Relaxed structures: CdZn4SeTe4

In CdZn4SeTe4, every Cd atom was replaced by Mg or Pb. Each began in the structure of CdZn4SeTe4, and the atoms and the lattice relaxed within its symmetry.

CdZn4SeTe4 (R3m), relaxed in r2SCANh (our DFT code):
{"group": "R3m", "cell": {"a": 4.314, "c": 53.157}, "sites": [["Cd", "3a", 0, 0, 0.0973], ["Se", "3a", 0, 0, 0.6482], ["Te", "3a", 0, 0, 0.0446], ["Te", "3a", 0, 0, 0.2524], ["Te", "3a", 0, 0, 0.4532], ["Te", "3a", 0, 0, 0.8527], ["Zn", "3a", 0, 0, 0.3021], ["Zn", "3a", 0, 0, 0.5027], ["Zn", "3a", 0, 0, 0.6944], ["Zn", "3a", 0, 0, 0.9023]]}

CdZn4SeTe4 (R3m), relaxed in LDA (SIESTA):
{"group": "R3m", "cell": {"a": 4.225, "c": 51.971}, "sites": [["Cd", "3a", 0, 0, 0.9031], ["Se", "3a", 0, 0, 0.3521], ["Te", "3a", 0, 0, 0.1472], ["Te", "3a", 0, 0, 0.547], ["Te", "3a", 0, 0, 0.7472], ["Te", "3a", 0, 0, 0.9557], ["Zn", "3a", 0, 0, 0.0974], ["Zn", "3a", 0, 0, 0.3057], ["Zn", "3a", 0, 0, 0.4973], ["Zn", "3a", 0, 0, 0.6971]]}

MgZn4SeTe4 (R3m), relaxed in PBEsol (our DFT code):
{"group": "R3m", "cell": {"a": 4.272, "c": 52.707}, "sites": [["Mg", "3a", 0, 0, 0.0979], ["Se", "3a", 0, 0, 0.6482], ["Te", "3a", 0, 0, 0.045], ["Te", "3a", 0, 0, 0.2523], ["Te", "3a", 0, 0, 0.4527], ["Te", "3a", 0, 0, 0.8525], ["Zn", "3a", 0, 0, 0.3022], ["Zn", "3a", 0, 0, 0.5024], ["Zn", "3a", 0, 0, 0.6945], ["Zn", "3a", 0, 0, 0.9022]]}

MgZn4SeTe4 (R3m), relaxed in r2SCANh (our DFT code):
{"group": "R3m", "cell": {"a": 4.3, "c": 52.984}, "sites": [["Mg", "3a", 0, 0, 0.098], ["Se", "3a", 0, 0, 0.6485], ["Te", "3a", 0, 0, 0.0453], ["Te", "3a", 0, 0, 0.2523], ["Te", "3a", 0, 0, 0.4523], ["Te", "3a", 0, 0, 0.8523], ["Zn", "3a", 0, 0, 0.3023], ["Zn", "3a", 0, 0, 0.5021], ["Zn", "3a", 0, 0, 0.6948], ["Zn", "3a", 0, 0, 0.9021]]}

MgZn4SeTe4 (R3m), relaxed in LDA (SIESTA):
{"group": "R3m", "cell": {"a": 4.222, "c": 51.93}, "sites": [["Mg", "3a", 0, 0, 0.0975], ["Se", "3a", 0, 0, 0.6478], ["Te", "3a", 0, 0, 0.0444], ["Te", "3a", 0, 0, 0.2527], ["Te", "3a", 0, 0, 0.4527], ["Te", "3a", 0, 0, 0.8527], ["Zn", "3a", 0, 0, 0.3029], ["Zn", "3a", 0, 0, 0.5025], ["Zn", "3a", 0, 0, 0.6942], ["Zn", "3a", 0, 0, 0.9026]]}

PbZn4SeTe4 (R3m), unstable to distortion according to a learned potential, relaxed in HSE06 (our DFT code):
{"group": "R3m", "cell": {"a": 4.313, "c": 57.097}, "sites": [["Pb", "3a", 0, 0, 0.0974], ["Se", "3a", 0, 0, 0.6444], ["Te", "3a", 0, 0, 0.0377], ["Te", "3a", 0, 0, 0.2524], ["Te", "3a", 0, 0, 0.4609], ["Te", "3a", 0, 0, 0.8566], ["Zn", "3a", 0, 0, 0.3], ["Zn", "3a", 0, 0, 0.5084], ["Zn", "3a", 0, 0, 0.6884], ["Zn", "3a", 0, 0, 0.9039]]}

PbZn4SeTe4 (R3m), unstable to distortion according to a learned potential, relaxed in r2SCANh (our DFT code):
{"group": "R3m", "cell": {"a": 4.287, "c": 56.906}, "sites": [["Pb", "3a", 0, 0, 0.0974], ["Se", "3a", 0, 0, 0.6442], ["Te", "3a", 0, 0, 0.0374], ["Te", "3a", 0, 0, 0.2525], ["Te", "3a", 0, 0, 0.4613], ["Te", "3a", 0, 0, 0.8568], ["Zn", "3a", 0, 0, 0.2999], ["Zn", "3a", 0, 0, 0.5085], ["Zn", "3a", 0, 0, 0.6881], ["Zn", "3a", 0, 0, 0.904]]}

PbZn4SeTe4 (R3m), unstable to distortion according to a learned potential, relaxed in LDA (SIESTA):
{"group": "R3m", "cell": {"a": 4.209, "c": 55.444}, "sites": [["Pb", "3a", 0, 0, 0.0962], ["Se", "3a", 0, 0, 0.6441], ["Te", "3a", 0, 0, 0.0374], ["Te", "3a", 0, 0, 0.253], ["Te", "3a", 0, 0, 0.4611], ["Te", "3a", 0, 0, 0.857], ["Zn", "3a", 0, 0, 0.3006], ["Zn", "3a", 0, 0, 0.5083], ["Zn", "3a", 0, 0, 0.688], ["Zn", "3a", 0, 0, 0.9042]]}

PbZn4SeTe4 (R3m), held on the lattice of CdZn4SeTe4, relaxed in HSE06 (our DFT code):
{"group": "R3m", "cell": {"a": 4.338, "c": 53.392}, "sites": [["Pb", "3a", 0, 0, 0.0968], ["Se", "3a", 0, 0, 0.6435], ["Te", "3a", 0, 0, 0.037], ["Te", "3a", 0, 0, 0.252], ["Te", "3a", 0, 0, 0.4605], ["Te", "3a", 0, 0, 0.856], ["Zn", "3a", 0, 0, 0.301], ["Zn", "3a", 0, 0, 0.5094], ["Zn", "3a", 0, 0, 0.689], ["Zn", "3a", 0, 0, 0.9049]]}

PbZn4SeTe4 (R3m), held on the lattice of CdZn4SeTe4, relaxed in PBEsol (our DFT code):
{"group": "R3m", "cell": {"a": 4.286, "c": 52.719}, "sites": [["Pb", "3a", 0, 0, 0.0963], ["Se", "3a", 0, 0, 0.6433], ["Te", "3a", 0, 0, 0.0367], ["Te", "3a", 0, 0, 0.2521], ["Te", "3a", 0, 0, 0.4608], ["Te", "3a", 0, 0, 0.8561], ["Zn", "3a", 0, 0, 0.3012], ["Zn", "3a", 0, 0, 0.5096], ["Zn", "3a", 0, 0, 0.6889], ["Zn", "3a", 0, 0, 0.905]]}

PbZn4SeTe4 (R3m), held on the lattice of CdZn4SeTe4, relaxed in r2SCAN (our DFT code):
{"group": "R3m", "cell": {"a": 4.319, "c": 53.175}, "sites": [["Pb", "3a", 0, 0, 0.0965], ["Se", "3a", 0, 0, 0.6434], ["Te", "3a", 0, 0, 0.0367], ["Te", "3a", 0, 0, 0.252], ["Te", "3a", 0, 0, 0.4608], ["Te", "3a", 0, 0, 0.8562], ["Zn", "3a", 0, 0, 0.301], ["Zn", "3a", 0, 0, 0.5096], ["Zn", "3a", 0, 0, 0.6889], ["Zn", "3a", 0, 0, 0.905]]}

PbZn4SeTe4 (R3m), held on the lattice of CdZn4SeTe4, relaxed in r2SCANh (our DFT code):
{"group": "R3m", "cell": {"a": 4.314, "c": 53.154}, "sites": [["Pb", "3a", 0, 0, 0.9034], ["Se", "3a", 0, 0, 0.3566], ["Te", "3a", 0, 0, 0.1439], ["Te", "3a", 0, 0, 0.5392], ["Te", "3a", 0, 0, 0.748], ["Te", "3a", 0, 0, 0.9633], ["Zn", "3a", 0, 0, 0.095], ["Zn", "3a", 0, 0, 0.3111], ["Zn", "3a", 0, 0, 0.4904], ["Zn", "3a", 0, 0, 0.699]]}

PbZn4SeTe4 (R3m), held on the lattice of CdZn4SeTe4, relaxed in LDA (SIESTA):
{"group": "R3m", "cell": {"a": 4.225, "c": 51.97}, "sites": [["Pb", "3a", 0, 0, 0.9043], ["Se", "3a", 0, 0, 0.3575], ["Te", "3a", 0, 0, 0.1435], ["Te", "3a", 0, 0, 0.5391], ["Te", "3a", 0, 0, 0.7475], ["Te", "3a", 0, 0, 0.9639], ["Zn", "3a", 0, 0, 0.0944], ["Zn", "3a", 0, 0, 0.3116], ["Zn", "3a", 0, 0, 0.4902], ["Zn", "3a", 0, 0, 0.6979]]}
